Magnetic moments of CaFeV3O8 (Cmc21)

The starting structure is that of ScMo3ZnO8 (P63mc), with Sc replaced by Fe, Zn replaced by Ca, and Mo replaced by V.

VASP relaxed the atoms and the lattice in PBE+U, with PBE PAW potentials (O, Ca_pv, V_pv, Fe_pv), a 520 eV cutoff, Gaussian smearing of 0.05 eV, U = 3.25 eV on V d, U = 5.3 eV on Fe d and 4×4×2 k-points along the computed cell's own vectors. r2SCAN was run once at that geometry, with no U, from the same starting spins. The spins are collinear and spin–orbit coupling is left out, so no moment has an orbital part. An atom's moment is the part within a sphere round it, so the atoms' moments needn't add up to the cell's. In a test, such moments on V to Ni lay typically 0.2 to 0.4 μB from measured ordered moments. In a test, a search of spin orders like the one below ended with antiparallel spins for three in four known antiferromagnets, and with parallel ones for seven in eight ferromagnets.

Computing times, on virtual CPUs of a shared Intel Xeon server
Method | k-points | Work | Runs | Total CPU time
PBE+U (VASP) | 4×4×2 | 1 cell of 26 atoms, relaxed | 13 | 13 h
r2SCAN (VASP) | 4×4×2 | 1 cell of 26 atoms, fixed geometry | 1 | 1.9 h
A total includes any relaxation, mostly from another method's geometry, and further runs for band edges, spin states, other properties or references, whose cells and meshes can differ.

A machine-learned potential finds that the relaxed structure, once disturbed, distorts and gains about 8 meV per atom or more. The relaxed crystal lies within 0.1 Å of the higher symmetry P63mc. In a test of crystals so near a higher symmetry, about one in twenty had stopped over 1 meV per atom short of its minimum. The PBE+U formation energy is against the pure elements, each relaxed by the same method but with no U on V or Fe. It includes the fitted corrections of Wang et al. (2021) that the Materials Project uses: −0.687 eV for each O, −1.700 eV for each V and −2.256 eV for each Fe. In a test on known compounds, such values lay typically 0.05 eV per atom from measured enthalpies, and over 0.18 in one case of ten. It doesn't show whether the crystal is stable against other compounds.

The crystal is orthorhombic, Cmc21 (No. 36), with a = 6.165 Å, b = 10.681 Å, c = 9.263 Å. These and the sites are of the conventional cell, and the computed one has 26 atoms.

Element | Site | Position | Spin moment in PBE+U (μB) | Spin moment in r2SCAN (μB)
O | 8b | 0.2405, 0.4094, 0.3435 | 0.08 | 0.09
O | 4a | 0, 0.1721, 0.3380 | 0.16 | 0.16
O | 8b | 0.3035, 0.2370, 0.1240 | 0.08 | 0.09
O | 4a | 0, 0.5345, 0.1264 | 0.12 | 0.13
O | 4a | 0, 0.0015, 0.6567 | 0.06 | 0.06
O | 4a | 0, 0.6705, 0.3657 | 0.01 | −0.01
Ca | 4a | 0, 0.3337, 0.1118 | 0.02 | 0.02
V | 8b | 0.2494, 0.0826, 0.2524 | −1.50 | −1.38
V | 4a | 0, 0.1685, 0.7516 | 1.00 | 1.07
Fe | 4a | 0, 0.3332, 0.4668 | 4.30 | 4.10

Property | Method and value
Net spin moment of the 26-atom cell | PBE+U gives 6.00 μB, r2SCAN gives 6.28 μB
Formation energy | PBE+U gives −2.440 eV/atom
Volume | PBE+U gives 11.73 Å³ per atom

In PBE+U the state given has antiparallel spins that don't cancel, and a gap at the computed k-points. Its spins started with sizes of 3 μB on V and 5 μB on Fe. The crystal was first relaxed from a start with parallel spins, and two other patterns of signs were then tried at that geometry. The lower lay 73 meV per atom of Fe or V below the first state, so it was relaxed in its turn and is the one given. The first had parallel spins, with a net moment of 18.00 μB for this cell. An order that wasn't tried may lie lower. The relaxation kept the symmetry of the atoms and their starting spins. Any distortions of under 0.02 Å were then averaged out. The crystal started in the space group P63mc and ended in Cmc21. That change may belong to this one state at 0 K, and need not be seen in a sample.